Relaxed structures: Fe7Ni

Biaxial strain was applied to Fe7Ni in the (001) plane. Positive strain is tensile. Indices refer to the conventional cell of the ordered crystal (C2/m). On the cubic axes of the simpler crystal in which Fe and Ni aren't told apart, (001) is of the type {332}. The atoms and the rest of the lattice relaxed, so that the only stress is the imposed one.

Fe7Ni (C2/m), -2% biaxial strain in the (001) plane, spin-polarized, relaxed in LDA (VASP):
{"group": "C2/m", "cell": {"a": 8.929, "b": 7.642, "c": 2.403, "beta": 99.25}, "sites": [["Fe", "2b", 0, 0.5, 0], ["Fe", "4i", 0.25, 0.5, 0.4854], ["Fe", "8j", 0.1254, 0.2519, 0.7405], ["Ni", "2a", 0, 0, 0]]}

Fe7Ni (C2/m), -1% biaxial strain in the (001) plane, spin-polarized, relaxed in LDA (VASP):
{"group": "C2/m", "cell": {"a": 9.02, "b": 7.72, "c": 2.388, "beta": 99.5}, "sites": [["Fe", "2b", 0, 0.5, 0], ["Fe", "4i", 0.2499, 0.5, 0.486], ["Fe", "8j", 0.1254, 0.2515, 0.7406], ["Ni", "2a", 0, 0, 0]]}

Fe7Ni (C2/m), +1% biaxial strain in the (001) plane, spin-polarized, relaxed in LDA (VASP):
{"group": "C2/m", "cell": {"a": 9.202, "b": 7.876, "c": 2.364, "beta": 100.18}, "sites": [["Fe", "2b", 0, 0.5, 0], ["Fe", "4i", 0.2498, 0.5, 0.4867], ["Fe", "8j", 0.1254, 0.2509, 0.7404], ["Ni", "2a", 0, 0, 0]]}

Fe7Ni (C2/m), +2% biaxial strain in the (001) plane, spin-polarized, relaxed in LDA (VASP):
{"group": "C2/m", "cell": {"a": 9.294, "b": 7.954, "c": 2.354, "beta": 100.62}, "sites": [["Fe", "2b", 0, 0.5, 0], ["Fe", "4i", 0.2497, 0.5, 0.4868], ["Fe", "8j", 0.1255, 0.2505, 0.7402], ["Ni", "2a", 0, 0, 0]]}

Fe7Ni (C2/m), +2% biaxial strain in the (001) plane, other dimensions held, spin-polarized, relaxed in LDA (VASP):
{"group": "C2/m", "cell": {"a": 9.294, "b": 7.954, "c": 2.377, "beta": 100.01}, "sites": [["Fe", "2b", 0, 0.5, 0], ["Fe", "4i", 0.2499, 0.5, 0.4866], ["Fe", "8j", 0.1255, 0.2509, 0.741], ["Ni", "2a", 0, 0, 0]]}
